Tetragonal CoNiAl4 from first principles

This crystal was built from CoNiSi4 (P4/nmm; itself made from NiSi2 by substitution) by replacing Si by Al.

We optimised the atoms and lattice with plane-wave PBE in VASP, keeping the symmetry. For comparison we relaxed it with the machine-learned potential MACE-MPA-0.

Computing times, on virtual CPUs of a shared server
Method | k-points | One run
PBE (VASP) | 9×9×3 | 3.7 min on 1 CPU
r2SCAN (VASP) | 9×9×3 | 8.9 min on 2 CPUs
MACE-MPA-0 | n/a | under 1 s on 1 CPU
One run is the wall time to compute the 12-atom cell from scratch, at fixed geometry with those k-points, plus any analysis of its bands, orbitals and charges, which differs between methods.

The density of states is a broadened average over interpolated bands, and can be 20% or more from the value at the Fermi level itself. The properties listed below are for a state with no moment on Co or Ni.

Tetragonal, P4/nmm (No. 129, origin choice 1), with a = 4.014 Å, c = 11.313 Å
Al 4f (0, 0, 0.2484), 2a (0, 0, 0), 2b (0, 0, 1/2)
Co 2c (1/2, 0, 0.1242)
Ni 2c (0, 1/2, 0.3748)

At 0 K, MACE-MPA-0 finds no imaginary vibration in a supercell of 48 atoms.

Formation energy (eV/atom): PBE gives −0.373, MACE-MPA-0 gives −0.373
Volume per atom (Å³): PBE gives 15.19, MACE-MPA-0 gives 15.05
Bulk modulus (GPa): MACE-MPA-0 gives 108
Density of states within 0.4 eV of E_F (states/eV per atom): PBE gives 0.56

It has no band gap in PBE.